Computed properties of TiNbMnRu (P4mm)

The starting structure is a calculated one from the Alexandria database (agm005188233).

The geometry is from r2SCAN (our DFT code, 500 eV cutoff) under symmetry constraints. Single-point runs followed with the hybrid HSE06 (our DFT code). Values from PBEsol (our DFT code) and the machine-learned potential PET-OMat-S follow a separate relaxation.

Computing times, on virtual CPUs of a shared AMD EPYC server
Method | k-points | One run
r2SCAN (our DFT code) | 11×11×6 | 50 s on 1 CPU
r2SCAN (VASP) | 11×11×6 | not given
PBEsol (our DFT code) | 11×11×6 | 24 s on 1 CPU
MVS (VASP) | 11×11×6 | not given
r2SCAN+rVV10 (our DFT code) | 11×11×6 | 31 s on 1 CPU
HSE06 (our DFT code) | 10×10×6 | 93 s on 4 CPUs
PET-OMat-S | n/a | under 1 s on 1 CPU
One run is the wall time to compute the 4-atom cell from scratch, at fixed geometry with those k-points, plus any analysis of its bands, orbitals and charges, which differs between methods.

The properties listed below are for a state with no moment on Mn. The formation energy's elemental references include antiferromagnetic fcc Mn. HSE06 tends to make a metal's bands too wide and its moments too large, so a GGA is often nearer to measurement. The density of states is a broadened average over interpolated bands, and can be 20% or more from the value at the Fermi level itself.

The crystal is tetragonal (P4mm). Its primitive cell in extended XYZ format, in Å:
4
Lattice="0 -3.0618 0 -3.0618 0 0 0 0 -6.1294" pbc="T T T"
Ti 0 0 -0.002
Mn -1.531 -1.531 -4.655
Nb 0 0 -3.181
Ru -1.531 -1.531 -1.549

Property | Method and value
Formation energy (eV/atom) | r2SCAN gives −0.376, PBEsol gives −0.414, PET-OMat-S gives −0.395
Volume per atom (Å³) | r2SCAN gives 14.36, PBEsol gives 14.05, PET-OMat-S gives 14.60
Bulk modulus (GPa) | PBEsol gives 233, PET-OMat-S gives 203
Density of states at E_F (states/eV per atom) | r2SCAN gives 0.29, HSE06 gives 0.22, PBEsol gives 0.32
Shear modulus (GPa) | PBEsol gives 101, PET-OMat-S gives 90
Debye temperature from elasticity (K) | PBEsol gives 467, PET-OMat-S gives 446
Highest phonon at Γ (cm⁻¹) | PBEsol gives 346, PET-OMat-S gives 330

It has no band gap in r2SCAN. It has none in HSE06 either.

At 0 K, PBEsol finds no imaginary vibration at the zone centre.